Relaxed structures: SrRh2

In SrRh2, every Rh atom was replaced by Zn or Pd. Each began in the structure of SrRh2, and the atoms and the lattice relaxed within its symmetry.

SrRh2 (Fd-3m), relaxed in revPBE (GPAW):
{"group": "Fd-3m", "origin": 2, "cell": {"a": 7.83}, "sites": [["Rh", "16d", 0, 0, 0.5], ["Sr", "8a", 0.125, 0.125, 0.125]]}

SrRh2 (Fd-3m), relaxed in r2SCAN (GPAW):
{"group": "Fd-3m", "origin": 2, "cell": {"a": 7.721}, "sites": [["Rh", "16d", 0, 0, 0.5], ["Sr", "8a", 0.125, 0.125, 0.125]]}

SrZn2 (Fd-3m), relaxed in revPBE (GPAW):
{"group": "Fd-3m", "origin": 2, "cell": {"a": 8.328}, "sites": [["Sr", "8a", 0.125, 0.125, 0.125], ["Zn", "16d", 0, 0, 0.5]]}

SrZn2 (Fd-3m), relaxed in RPBE (SIESTA):
{"group": "Fd-3m", "origin": 2, "cell": {"a": 8.296}, "sites": [["Sr", "8a", 0.125, 0.125, 0.125], ["Zn", "16d", 0, 0, 0.5]]}

SrPd2 (Fd-3m), relaxed in revPBE (GPAW):
{"group": "Fd-3m", "origin": 2, "cell": {"a": 8.011}, "sites": [["Pd", "16d", 0, 0, 0.5], ["Sr", "8a", 0.125, 0.125, 0.125]]}

SrPd2 (Fd-3m), held on the lattice of SrRh2, relaxed in revPBE (GPAW):
{"group": "Fd-3m", "origin": 2, "cell": {"a": 7.83}, "sites": [["Pd", "16d", 0, 0, 0.5], ["Sr", "8a", 0.125, 0.125, 0.125]]}
